Computed properties of Ta4Nb2CN5 (Pm)

The starting structure is that of TaN (P-62m), with 1/3 of the Ta replaced by Nb and 1/6 of the N replaced by C in one ordered arrangement.

The geometry is from PBE (VASP, 520 eV cutoff) under symmetry constraints. Values from the machine-learned potential PET-OMat-S follow a separate relaxation.

Computing times, on virtual CPUs of a shared server
Method | k-points | One run
PBE (VASP) | 6×10×3 | 3.2 min on 2 CPUs
r2SCAN (VASP) | 6×10×3 | 5 min on 4 CPUs
PET-OMat-S | n/a | under 1 s on 1 CPU
One run is the wall time to compute the 12-atom cell from scratch, at fixed geometry with those k-points, plus any analysis of its bands, orbitals and charges, which differs between methods.

The density of states is a broadened average over interpolated bands, and can be 20% or more from the value at the Fermi level itself. The formation energy's elemental references include diamond-cubic C.

The crystal is monoclinic (Pm). Its primitive cell in extended XYZ format, in Å:
12
Lattice="-5.2355 0 -0.0017 0 -2.9231 0 0.003 0 9.1385" pbc="T T T"
C -2.064 0 9.134
N -4.243 0 1.813
N -1.579 0 2.812
N -1.579 0 6.33
N -4.221 0 7.323
N -4.656 0 4.567
Nb -5.221 0 0
Nb -2.619 -1.462 1.525
Ta -0.003 -1.462 3.054
Ta -2.607 0 4.567
Ta -5.23 -1.462 6.084
Ta -2.608 -1.462 7.61

Formation energy (eV/atom): PBE gives −1.057, PET-OMat-S gives −1.016
Volume per atom (Å³): PBE gives 11.65, PET-OMat-S gives 11.70
Bulk modulus (GPa): PET-OMat-S gives 297
Density of states within 0.4 eV of E_F (states/eV per atom): PBE gives 0.14

It has no band gap in PBE, and the states at the Fermi level are mainly Ta d and Nb d. Local-orbital PBEsol in the program SIESTA disagrees on the formation energy, giving −1.413 eV/atom.

At 0 K, PET-OMat-S finds no imaginary vibration in a supercell of 48 atoms.